Relaxed structures: SrZnC2N4

In SrZnC2N4, a fraction x of the Zn atoms was replaced by Cd. Every composition used one cell of 16 atoms with 2 of these sites, and the atoms and the lattice relaxed.

SrZnC2N4 (Cmcm), relaxed in PBEsol:
{"group": "Cmcm", "cell": {"a": 3.574, "b": 19.939, "c": 6.328}, "sites": [["C", "4a", 0, 0, 0], ["C", "4c", 0, 0.2704, 0.25], ["N", "4c", 0, 0.21, 0.25], ["N", "4c", 0, 0.3338, 0.25], ["N", "8f", 0, 0.0617, 0.0065], ["Sr", "4c", 0, 0.3785, 0.75], ["Zn", "4c", 0, 0.1202, 0.75]]}

Sr2ZnCdC4N8 (Amm2), unstable to distortion according to a learned potential, relaxed in PBEsol:
{"group": "Amm2", "cell": {"a": 6.527, "b": 3.659, "c": 20.089}, "sites": [["C", "2a", 0, 0, 0.2618], ["C", "2b", 0.5, 0, 0.7316], ["C", "4c", 0.261, 0, 0.0033], ["Cd", "2a", 0, 0, 0.879], ["N", "2a", 0, 0, 0.2018], ["N", "2a", 0, 0, 0.3242], ["N", "2b", 0.5, 0, 0.6687], ["N", "2b", 0.5, 0, 0.7918], ["N", "4c", 0.249, 0, 0.0645], ["N", "4c", 0.2738, 0, 0.9421], ["Sr", "2a", 0, 0, 0.6177], ["Sr", "2b", 0.5, 0, 0.3797], ["Zn", "2b", 0.5, 0, 0.1237]]}

SrCdC2N4 (Cmcm), unstable to distortion according to a learned potential, relaxed in PBEsol:
{"group": "Cmcm", "cell": {"a": 3.751, "b": 20.274, "c": 6.669}, "sites": [["C", "4a", 0, 0, 0], ["C", "4c", 0, 0.2596, 0.25], ["Cd", "4c", 0, 0.1257, 0.75], ["N", "4c", 0, 0.2, 0.25], ["N", "4c", 0, 0.3216, 0.25], ["N", "8f", 0, 0.0606, 0.0181], ["Sr", "4c", 0, 0.3837, 0.75]]}
